Relaxed structures: PdTe2

The amount of Ir in PdTe2 was varied, by putting it in place of one Pd atom in cells of 27, 18 and 12 atoms. In each cell the atoms and the lattice relaxed.

PdTe2 (P-3m1), relaxed in optPBE-vdW (VASP):
{"group": "P-3m1", "cell": {"a": 4.113, "c": 5.291}, "sites": [["Pd", "1a", 0, 0, 0], ["Te", "2d", "1/3", "2/3", 0.7364]]}

PdTe2 (P-3m1), relaxed in WC (GPAW):
{"group": "P-3m1", "cell": {"a": 4.037, "c": 5.077}, "sites": [["Pd", "1a", 0, 0, 0], ["Te", "2d", "1/3", "2/3", 0.7319]]}

Ir substituting for Pd in PdTe2 (P-3m1), 11.1% Ir, relaxed in r2SCAN (our DFT code):
{"group": "R-3m", "cell": {"a": 12.191, "c": 15.738}, "sites": [["Ir", "3a", 0, 0, 0], ["Pd", "6c", 0, 0, 0.3322], ["Pd", "18f", 0, 0.3325, 0], ["Te", "18h", 0.1085, 0.217, 0.086], ["Te", "18h", 0.1099, 0.5549, 0.4206], ["Te", "18h", 0.1104, 0.2207, 0.4193]]}

Ir substituting for Pd in PdTe2 (P-3m1), 11.1% Ir, relaxed in PBEsol (our DFT code):
{"group": "R-3m", "cell": {"a": 12.106, "c": 15.232}, "sites": [["Ir", "3a", 0, 0, 0], ["Pd", "6c", 0, 0, 0.3328], ["Pd", "18f", 0, 0.3326, 0], ["Te", "18h", 0.1088, 0.2176, 0.088], ["Te", "18h", 0.1101, 0.5551, 0.422], ["Te", "18h", 0.1106, 0.2213, 0.4215]]}

Ir substituting for Pd in PdTe2 (P-3m1), 11.1% Ir, relaxed in optPBE-vdW (VASP):
{"group": "R-3m", "cell": {"a": 12.33, "c": 15.86}, "sites": [["Ir", "3a", 0, 0, 0], ["Pd", "6c", 0, 0, 0.3326], ["Pd", "18f", 0, 0.3325, 0], ["Te", "18h", 0.1085, 0.2169, 0.0868], ["Te", "18h", 0.11, 0.555, 0.4211], ["Te", "18h", 0.1105, 0.2209, 0.4203]]}

Ir substituting for Pd in PdTe2 (P-3m1), 11.1% Ir, relaxed in r2SCAN+SOC (our DFT code):
{"group": "R-3m", "cell": {"a": 12.178, "c": 15.903}, "sites": [["Ir", "3a", 0, 0, 0], ["Pd", "6c", 0, 0, 0.3321], ["Pd", "18f", 0, 0.3325, 0], ["Te", "18h", 0.1085, 0.217, 0.0854], ["Te", "18h", 0.1098, 0.5549, 0.4201], ["Te", "18h", 0.1103, 0.2207, 0.4187]]}

Ir substituting for Pd in PdTe2 (P-3m1), 11.1% Ir, relaxed in HSE06 (our DFT code):
{"group": "R-3m", "cell": {"a": 12.153, "c": 15.49}, "sites": [["Ir", "3a", 0, 0, 0], ["Pd", "6c", 0, 0, 0.3318], ["Pd", "18f", 0, 0.3325, 0], ["Te", "18h", 0.1086, 0.2172, 0.0861], ["Te", "18h", 0.1098, 0.5549, 0.4205], ["Te", "18h", 0.1103, 0.2207, 0.4188]]}

Ir substituting for Pd in PdTe2 (P-3m1), 11.1% Ir, relaxed in HSEsol (our DFT code):
{"group": "R-3m", "cell": {"a": 12.049, "c": 15.212}, "sites": [["Ir", "3a", 0, 0, 0], ["Pd", "6c", 0, 0, 0.3324], ["Pd", "18f", 0, 0.3325, 0], ["Te", "18h", 0.1088, 0.2176, 0.0872], ["Te", "18h", 0.1101, 0.555, 0.4213], ["Te", "18h", 0.1105, 0.221, 0.4203]]}

Ir substituting for Pd in PdTe2 (P-3m1), 16.7% Ir, relaxed in r2SCAN (our DFT code):
{"group": "P-31m", "cell": {"a": 7.016, "c": 10.623}, "sites": [["Ir", "1a", 0, 0, 0], ["Pd", "1b", 0, 0, 0.5], ["Pd", "2c", "1/3", "2/3", 0], ["Pd", "2d", "1/3", "2/3", 0.5], ["Te", "6k", 0, 0.3269, 0.8726], ["Te", "6k", 0, 0.3317, 0.3711]]}

Ir substituting for Pd in PdTe2 (P-3m1), 16.7% Ir, relaxed in PBEsol (our DFT code):
{"group": "P-31m", "cell": {"a": 6.971, "c": 10.227}, "sites": [["Ir", "1a", 0, 0, 0], ["Pd", "1b", 0, 0, 0.5], ["Pd", "2c", "1/3", "2/3", 0], ["Pd", "2d", "1/3", "2/3", 0.5], ["Te", "6k", 0, 0.3274, 0.8688], ["Te", "6k", 0, 0.3322, 0.3675]]}

Ir substituting for Pd in PdTe2 (P-3m1), 16.7% Ir, relaxed in optPBE-vdW (VASP):
{"group": "P-31m", "cell": {"a": 7.095, "c": 10.68}, "sites": [["Ir", "1a", 0, 0, 0], ["Pd", "1b", 0, 0, 0.5], ["Pd", "2c", "1/3", "2/3", 0], ["Pd", "2d", "1/3", "2/3", 0.5], ["Te", "6k", 0, 0.3265, 0.8708], ["Te", "6k", 0, 0.3318, 0.3694]]}

Ir substituting for Pd in PdTe2 (P-3m1), 16.7% Ir, relaxed in r2SCAN+SOC (our DFT code):
{"group": "P-31m", "cell": {"a": 7.009, "c": 10.716}, "sites": [["Ir", "1a", 0, 0, 0], ["Pd", "1b", 0, 0, 0.5], ["Pd", "2c", "1/3", "2/3", 0], ["Pd", "2d", "1/3", "2/3", 0.5], ["Te", "6k", 0, 0.3269, 0.8731], ["Te", "6k", 0, 0.3317, 0.3716]]}

Ir substituting for Pd in PdTe2 (P-3m1), 16.7% Ir, relaxed in HSE06 (our DFT code):
{"group": "P-31m", "cell": {"a": 6.993, "c": 10.459}, "sites": [["Ir", "1a", 0, 0, 0], ["Pd", "1b", 0, 0, 0.5], ["Pd", "2c", "1/3", "2/3", 0], ["Pd", "2d", "1/3", "2/3", 0.5], ["Te", "6k", 0, 0.3277, 0.8729], ["Te", "6k", 0, 0.3314, 0.3715]]}

Ir substituting for Pd in PdTe2 (P-3m1), 16.7% Ir, relaxed in HSEsol (our DFT code):
{"group": "P-31m", "cell": {"a": 6.937, "c": 10.246}, "sites": [["Ir", "1a", 0, 0, 0], ["Pd", "1b", 0, 0, 0.5], ["Pd", "2c", "1/3", "2/3", 0], ["Pd", "2d", "1/3", "2/3", 0.5], ["Te", "6k", 0, 0.3281, 0.8709], ["Te", "6k", 0, 0.3316, 0.3697]]}

Ir substituting for Pd in PdTe2 (P-3m1), 25% Ir, relaxed in r2SCAN (our DFT code):
{"group": "C2/m", "cell": {"a": 10.625, "b": 8.1, "c": 8.752, "beta": 126.7}, "sites": [["Ir", "2a", 0, 0, 0], ["Pd", "2b", 0, 0.5, 0], ["Pd", "4f", 0.25, 0.25, 0.5], ["Te", "4i", 0.0406, 0.5, 0.3348], ["Te", "4i", 0.0415, 0, 0.3308], ["Te", "8j", 0.2084, 0.2445, 0.1575]]}

Ir substituting for Pd in PdTe2 (P-3m1), 25% Ir, relaxed in PBEsol (our DFT code):
{"group": "C2/m", "cell": {"a": 10.223, "b": 8.053, "c": 8.621, "beta": 126.05}, "sites": [["Ir", "2a", 0, 0, 0], ["Pd", "2b", 0, 0.5, 0], ["Pd", "4f", 0.25, 0.25, 0.5], ["Te", "4i", 0.0361, 0.5, 0.3337], ["Te", "4i", 0.0363, 0, 0.3294], ["Te", "8j", 0.2129, 0.2449, 0.1604]]}

Ir substituting for Pd in PdTe2 (P-3m1), 25% Ir, relaxed in optPBE-vdW (VASP):
{"group": "C2/m", "cell": {"a": 10.69, "b": 8.187, "c": 8.851, "beta": 126.75}, "sites": [["Ir", "2a", 0, 0, 0], ["Pd", "2b", 0, 0.5, 0], ["Pd", "4f", 0.25, 0.25, 0.5], ["Te", "4i", 0.0378, 0.5, 0.3332], ["Te", "4i", 0.039, 0, 0.3295], ["Te", "8j", 0.2106, 0.2441, 0.159]]}

Ir substituting for Pd in PdTe2 (P-3m1), 25% Ir, relaxed in WC (GPAW):
{"group": "C2/m", "cell": {"a": 10.218, "b": 8.049, "c": 8.618, "beta": 126.06}, "sites": [["Ir", "2a", 0, 0, 0], ["Pd", "2b", 0, 0.5, 0], ["Pd", "4f", 0.25, 0.25, 0.5], ["Te", "4i", 0.0355, 0.5, 0.3337], ["Te", "4i", 0.0358, 0, 0.3292], ["Te", "8j", 0.2133, 0.2447, 0.1603]]}

Ir substituting for Pd in PdTe2 (P-3m1), 25% Ir, relaxed in r2SCAN+SOC (our DFT code):
{"group": "C2/m", "cell": {"a": 10.74, "b": 8.088, "c": 8.794, "beta": 127.12}, "sites": [["Ir", "2a", 0, 0, 0], ["Pd", "2b", 0, 0.5, 0], ["Pd", "4f", 0.25, 0.25, 0.5], ["Te", "4i", 0.0409, 0.5, 0.3338], ["Te", "4i", 0.0413, 0, 0.3298], ["Te", "8j", 0.208, 0.2446, 0.159]]}

Ir substituting for Pd in PdTe2 (P-3m1), 25% Ir, relaxed in HSE06 (our DFT code):
{"group": "C2/m", "cell": {"a": 10.423, "b": 8.078, "c": 8.664, "beta": 126.06}, "sites": [["Ir", "2a", 0, 0, 0], ["Pd", "2b", 0, 0.5, 0], ["Pd", "4f", 0.25, 0.25, 0.5], ["Te", "4i", 0.042, 0.5, 0.3365], ["Te", "4i", 0.0421, 0, 0.3319], ["Te", "8j", 0.2079, 0.2453, 0.1561]]}

Ir substituting for Pd in PdTe2 (P-3m1), 25% Ir, relaxed in HSEsol (our DFT code):
{"group": "C2/m", "cell": {"a": 10.218, "b": 8.013, "c": 8.579, "beta": 125.96}, "sites": [["Ir", "2a", 0, 0, 0], ["Pd", "2b", 0, 0.5, 0], ["Pd", "4f", 0.25, 0.25, 0.5], ["Te", "4i", 0.0393, 0.5, 0.3351], ["Te", "4i", 0.0395, 0, 0.3311], ["Te", "8j", 0.2106, 0.2455, 0.1586]]}
